Trigonal In2Ga2SbN5 from first principles

In2Ga2SbN5 was derived from In2Ga2AlAs5 (R3m; itself made from GaAs by substitution) by replacing As by N, then replacing Al by Sb.

Method
Structure relaxed by r2SCAN in our DFT code. Also run on that structure: the hybrid HSE06 (our DFT code). Relaxed separately: the machine-learned potential PET-OMat-S.

Computing times, on virtual CPUs of a shared AMD EPYC server
Method | k-points | One run
r2SCAN (our DFT code) | 11×11×11 | 3.3 min on 1 CPU
r2SCAN (VASP) | 11×11×11 | not given
r2SCAN (our DFT code, second run) | 11×11×11 | 2 min on 1 CPU
TASK (VASP) | 11×11×11 | not given
HSE06 (our DFT code) | 10×10×10 | 65 s on 16 CPUs
PET-OMat-S | n/a | under 1 s on 1 CPU
One run is the wall time to compute the 10-atom cell from scratch, at fixed geometry with those k-points, plus any analysis of its bands, orbitals and charges, which differs between methods.

A machine-learned potential finds that this structure, once disturbed, distorts and gains at least 48 meV per atom. HSE06 tends to make a metal's bands too wide and its moments too large, so a GGA is often nearer to measurement. The density of states is a broadened average over interpolated bands, and can be 20% or more from the value at the Fermi level itself.

Structure
The crystal is trigonal (R3m). Its primitive cell in POSCAR format:
In2Ga2SbN5
1.0
-1.6807 2.9111 0
1.6807 2.9111 0
-1.6807 -0.9704 -14.5942
Sb Ga N In
1 2 5 2
Direct
0.9969 0.0063 0.0094
0.5946 0.8108 0.2162
0.802 0.396 0.594
0.9401 0.1199 0.1798
0.5502 0.8995 0.3493
0.1483 0.7033 0.555
0.7577 0.4846 0.727
0.3558 0.2884 0.9326
0.1985 0.6029 0.4044
0.4059 0.1882 0.7823

Stability
At 0 K, PET-OMat-S finds a vibration that is very soft or unstable. In r2SCAN it is unstable against its elements.

Properties
Formation energy (eV/atom): r2SCAN gives 0.028, PET-OMat-S gives 0.080
Volume per atom (Å³): r2SCAN gives 14.28, PET-OMat-S gives 14.83
Density of states at E_F (states/eV per atom): r2SCAN gives 0.33, HSE06 gives 0.23

It has no band gap in r2SCAN, and the states at the Fermi level are mainly N p. It has none in HSE06 either.